Relaxed structures from a DFT study of Pb on Hf's site in HfO2 (Pca21)

They can include metastable forms and reference structures, such as a clean host or a free molecule. Learned potentials proposed many of the starting structures, and made any amorphous part.

A periodic cell (Hf31O64Pb, charge +1, net moment 1 μB), relaxed in DD-RSH-CAM:
96
Lattice="10.4923 0 0 5.2462 -10.0601 0 5.2462 0 -10.1175" pbc="T T T"
Pb 10.655 -8.852 -10.076
Hf 18.522 -6.195 -10.103
Hf 10.657 -3.853 -10.114
Hf 15.914 -3.843 -10.097
O 14.535 -4.899 -8.858
O 19.749 -9.892 -8.847
O 14.496 -9.842 -8.837
O 11.938 -5.24 -8.849
O 17.178 -5.202 -8.827
O 9.297 -4.844 -8.846
O 6.641 -0.256 -8.816
O 11.887 -0.166 -8.848
O 16.376 -7.856 -8.319
O 13.837 -7.271 -8.331
O 8.584 -7.218 -8.316
O 5.945 -2.887 -8.281
O 11.206 -2.862 -8.321
O 8.586 -2.159 -8.313
O 13.824 -2.185 -8.32
O 11.281 -7.861 -8.212
Hf 18.18 -8.884 -7.569
Hf 10.31 -6.193 -7.556
Hf 12.942 -3.855 -7.573
Hf 7.724 -3.834 -7.565
Hf 5.053 -1.21 -7.573
Hf 10.33 -1.182 -7.574
Hf 12.901 -9.034 -7.514
Hf 15.649 -6.134 -7.535
O 9.06 -9.884 -6.329
O 14.328 -9.91 -6.3
O 6.473 -5.19 -6.302
O 11.709 -5.216 -6.319
O 9.082 -4.855 -6.316
O 14.326 -4.858 -6.334
O 6.444 -0.206 -6.304
O 11.689 -0.172 -6.319
O 7.147 -7.865 -5.802
O 12.424 -7.905 -5.77
O 9.782 -7.207 -5.772
O 15.03 -7.197 -5.793
O 7.165 -2.852 -5.771
O 12.404 -2.853 -5.792
O 4.524 -2.179 -5.778
O 9.784 -2.195 -5.795
Hf 10.659 -8.88 -5.037
Hf 15.904 -8.876 -5.041
Hf 8.051 -6.208 -5.034
Hf 13.291 -6.215 -5.037
Hf 10.672 -3.856 -5.041
Hf 5.417 -3.837 -5.036
Hf 8.053 -1.194 -5.017
Hf 13.275 -1.175 -5.043
O 9.284 -9.878 -3.797
O 14.54 -9.881 -3.789
O 6.663 -5.204 -3.792
O 11.913 -5.213 -3.782
O 9.292 -4.851 -3.796
O 14.532 -4.845 -3.8
O 6.663 -0.18 -3.787
O 11.909 -0.176 -3.792
O 5.97 -7.872 -3.267
O 11.2 -7.882 -3.252
O 13.839 -7.211 -3.259
O 11.213 -2.852 -3.255
O 5.967 -2.843 -3.262
O 3.339 -2.176 -3.251
O 8.597 -2.183 -3.257
O 8.591 -7.198 -3.246
Hf 7.707 -8.883 -2.534
Hf 12.945 -8.886 -2.52
Hf 5.082 -6.196 -2.546
Hf 10.34 -6.198 -2.523
Hf 12.949 -3.851 -2.515
Hf 7.7 -3.845 -2.536
Hf 5.078 -1.167 -2.523
Hf 10.33 -1.175 -2.51
O 9.087 -9.875 -1.264
O 14.268 -9.934 -1.298
O 6.467 -5.204 -1.274
O 3.839 -4.847 -1.266
O 9.091 -4.821 -1.285
O 1.242 -0.196 -1.272
O 6.442 -0.184 -1.263
O 11.7 -5.209 -1.247
O 7.19 -7.851 -0.757
O 12.395 -7.878 -0.72
O 4.517 -7.153 -0.738
O 9.765 -7.192 -0.705
O 1.914 -2.86 -0.712
O 7.153 -2.862 -0.736
O 4.535 -2.177 -0.724
O 9.782 -2.179 -0.713
Hf 8.028 -6.134 -0.088
Hf 10.659 -8.886 -0.01
Hf 2.802 -1.182 -0.005
Hf 8.018 -1.184 -0.003
